Trigonal Mn5Ni10In4Sb from first principles

The starting structure is that of Mn5Pd10In4Sb (R-3m), with Pd replaced by Ni.

Method
VASP relaxed the atoms and the lattice in PBE, with PBE PAW potentials (Mn_pv, Ni_pv, In_d, Sb), a 520 eV cutoff, Gaussian smearing of 0.1 eV and 7×7×7 k-points along the computed cell's own vectors. The spins are collinear and spin–orbit coupling is left out, so no moment has an orbital part. An atom's moment is the part within a sphere round it, so the atoms' moments needn't add up to the cell's. In a test, such moments on V to Ni lay typically 0.2 to 0.4 μB from measured ordered moments. In a test, a search of spin orders like the one below ended with antiparallel spins for three in four known antiferromagnets, and with parallel ones for seven in eight ferromagnets.

Computing times, on virtual CPUs of a shared server
Method | k-points | Work | Runs | Total CPU time
PBE (VASP) | 7×7×7 | 1 cell of 20 atoms, relaxed | 4 | 12 h
A total includes any relaxation, mostly from another method's geometry, and further runs for band edges, spin states, other properties or references, whose cells and meshes can differ.

The PBE formation energy is against the pure elements, each relaxed by the same method, and has no fitted corrections. In a test on known compounds, such values lay typically 0.05 eV per atom from measured enthalpies, and over 0.18 in one case of ten. It doesn't show whether the crystal is stable against other compounds.

Structure
The crystal is trigonal, R-3m (No. 166, hexagonal axes), with a = 4.277 Å, c = 52.362 Å. These and the sites are of the conventional cell, and the computed one has 20 atoms.

Element | Site | Position | Spin moment in PBE (μB)
Mn | 6c | 0, 0, 0.2989 | 3.57
Mn | 3b | 0, 0, 1/2 | 3.58
Mn | 6c | 0, 0, 0.0999 | 3.57
Ni | 6c | 0, 0, 0.0493 | 0.29
Ni | 6c | 0, 0, 0.1499 | 0.36
Ni | 6c | 0, 0, 0.4499 | 0.37
Ni | 6c | 0, 0, 0.3489 | 0.20
Ni | 6c | 0, 0, 0.2497 | 0.36
In | 6c | 0, 0, 0.3999 | −0.06
In | 6c | 0, 0, 0.1998 | −0.05
Sb | 3a | 0, 0, 0 | −0.02

Results
Property | Method and value
Net spin moment of the 20-atom cell | PBE gives 21.01 μB
Formation energy | PBE gives −0.092 eV/atom
Volume | PBE gives 13.83 Å³ per atom

In PBE the state given has parallel spins, and no gap or one of under 0.1 eV. Its spins started with sizes of 4 μB on Mn and 1.5 μB on Ni. The crystal was first relaxed from a start with parallel spins, and two other patterns of signs were then tried at that geometry. The first state is the one given. The nearest other had antiparallel spins that don't cancel, with a net moment of 12.86 μB for this cell, and lay 7 meV per atom of Mn or Ni above it. So small a difference leaves the true order open. The relaxation kept the symmetry of the atoms and their starting spins. Any distortions of under 0.02 Å were then averaged out.